PtGe7SeTe7 (Cm)

This crystal was built from SnGe7SeTe7 (Cm; itself made from GeTe by substitution) by replacing Sn by Pt.

We optimised the atoms and lattice with plane-wave r2SCAN in VASP, keeping the symmetry. For comparison we relaxed it with PBEsol (VASP) and the machine-learned potential PET-OMat-S.

Computing times, on virtual CPUs of a shared AMD EPYC server
Method | k-points | One run
r2SCAN (VASP) | 6×6×2 | not given
r2SCAN (GPAW) | 6×6×2 | 15 min on 8 CPUs
PBEsol (VASP) | 6×6×2 | not given
HSE06 (VASP) | 3×3×1 | not given
PET-OMat-S | n/a | under 1 s on 1 CPU
One run is the wall time to compute the 16-atom cell from scratch, at fixed geometry with those k-points, plus any analysis of its bands, orbitals and charges, which differs between methods.

data_PtGe7SeTe7
_symmetry_space_group_name_H-M 'Cm'
_symmetry_Int_Tables_number 8
_cell_length_a 13.87
_cell_length_b 4.115
_cell_length_c 15.009
_cell_angle_alpha 90
_cell_angle_beta 103.83
_cell_angle_gamma 90
loop_
_atom_site_label
_atom_site_fract_x
_atom_site_fract_y
_atom_site_fract_z
Ge1 0.9951 0 0.0069
Ge2 0.2468 0 0.879
Ge3 0.4868 0 0.7536
Ge4 0.7554 0 0.6361
Ge5 0.2376 0 0.3922
Ge6 0.4928 0 0.2629
Ge7 0.7434 0 0.132
Se1 0.8831 0 0.7941
Pt1 0.9963 0 0.5039
Te1 0.1272 0 0.6691
Te2 0.3875 0 0.5481
Te3 0.6161 0 0.4409
Te4 0.8862 0 0.3211
Te5 0.1299 0 0.1782
Te6 0.3816 0 0.0535
Te7 0.6341 0 0.9283

At 0 K, PET-OMat-S finds no imaginary vibration in a supercell of 64 atoms.

Method | Formation energy (eV/atom) | Volume per atom (Å³) | Bulk modulus (GPa)
r2SCAN | −0.029 | 26.00 | n/a
PBEsol | −0.096 | 24.37 | n/a
PET-OMat-S | −0.102 | 27.04 | 27

It has no band gap in r2SCAN. The hybrid PBEsol0 in the program VASP has no result, as it ends with partly filled bands, in which exact exchange at long range can trap a run.